Computed properties of TiWCu (I4mm)

This crystal was modelled from TiWMo (I4mm; itself made from Mo by substitution) by replacing Mo by Cu.

How was it computed?
We optimised the atoms and lattice with plane-wave PBEsol in VASP, keeping the symmetry. For comparison we relaxed it with the machine-learned potential PET-OMat-S.

Computing times, on virtual CPUs of a shared server
Method | k-points | One run
PBEsol (VASP) | 12×12×12 | 69 s on 1 CPU
PET-OMat-S | n/a | under 1 s on 1 CPU
One run is the wall time to compute the 3-atom cell from scratch, at fixed geometry with those k-points, plus any analysis of its bands, orbitals and charges, which differs between methods.

The cell's proportions changed by 54% as it relaxed. A machine-learned potential finds that this structure, once disturbed, distorts and gains at least 16 meV per atom. The plasma energy is the unscreened one, from the bands' slopes on the Fermi surface, which was sampled on a fine grid of its own, and not on the k-mesh. It is not the plasmon's energy, which is shifted by transitions between bands. Among metals that have been measured, Drude fits to optical data mostly come within 10% of such values for simple and noble metals. They are up to about 40% lower for transition metals and their compounds, and lower still for strongly correlated ones. The mean over directions is a root mean square. Spin-orbit coupling can matter with W: in tests on metals with 5d elements, it lowered the plasma energy by 5% typically and 17% at most. The product ρλ of resistivity and mean free path follows from the Fermi surface alone, which was sampled on a fine grid of its own, and not on the k-mesh. It assumes one mean free path λ for all electrons, and gives neither ρ nor λ by itself. The smaller it is, the less resistivity a thin film's or wire's surfaces add. As a guide to real films it is rough: among metals that have been measured, fits to resistivity against thickness match it for some, and are larger for most, at times tenfold. The mean over directions is a harmonic one, and can be far from the value in any one direction: here the values in the basal plane and along c differ by a factor of up to 2.1. Spin-orbit coupling can matter with W: in tests on W and Pt, it raised ρλ by 10 to 25%.

Where are the atoms?
The crystal is tetragonal (I4mm). Its primitive cell in JSON:
{"lattice_angstrom": [[0.0, -2.6416, 0.0], [-2.6416, 0.0, 0.0], [1.3208, -1.3208, -6.1745]], "species": ["Ti", "Cu", "W"], "fractional": [[0.0063, 0.9937, 0.9874], [0.667, 0.333, 0.666], [0.3267, 0.6733, 0.3466]]}

What does the calculation predict?
Method | Formation energy (eV/atom) | Volume per atom (Å³) | Drude plasma energy (mean over directions), in eV | Resistivity times mean free path, ρλ (mean over directions), in 10⁻¹⁶ Ω m²
PBEsol | 0.092 | 14.36 | 5.39 | 7.62
PET-OMat-S | 0.090 | 14.91 | n/a | n/a

It has no band gap in PBEsol, and the states at the Fermi level are mainly Ti d and W d. The force field EAM has no result, as it relaxes the crystal to another structure.

What is known of its stability?
At 0 K, PBEsol finds almost no stiffness against one strain. In PBEsol it is unstable against its elements.